Mo6PtRh (Pm-3)

This crystal was built from Mo6RuRh (Pm-3; itself made from Mo6RuIr by substitution) by replacing Ru by Pt.

How was it computed?
PBE: plane-wave DFT (Quantum ESPRESSO), gave the structure
MACE-MPA-0: machine-learned potential, relaxed for itself

Computing times, on virtual CPUs of a shared server
Method | k-points | One run
PBE (Quantum ESPRESSO) | 8×8×8 | 1.7 min on 8 CPUs
MACE-MPA-0 | n/a | under 1 s on 1 CPU
One run is the wall time to compute the 8-atom cell from scratch, at fixed geometry with those k-points, plus any analysis of its bands, orbitals and charges, which differs between methods.

The density of states is a broadened average over interpolated bands, and can be 20% or more from the value at the Fermi level itself.

Where are the atoms?
The crystal is cubic, Pm-3 (No. 200), with a = 4.989 Å. Its sites are Mo 6f (0, 1/2, 0.252); Pt 1a (0, 0, 0); Rh 1b (1/2, 1/2, 1/2).

What does the calculation predict?
Formation energy (eV/atom): PBE gives −0.053, MACE-MPA-0 gives −0.084
Volume per atom (Å³): PBE gives 15.52, MACE-MPA-0 gives 15.57
Bulk modulus (GPa): MACE-MPA-0 gives 288
Density of states at E_F (states/eV per atom): PBE gives 1.24

It has no band gap in PBE, and the states at the Fermi level are mainly Mo d.

What is known of its stability?
At 0 K, MACE-MPA-0 finds no imaginary vibration in a supercell of 64 atoms.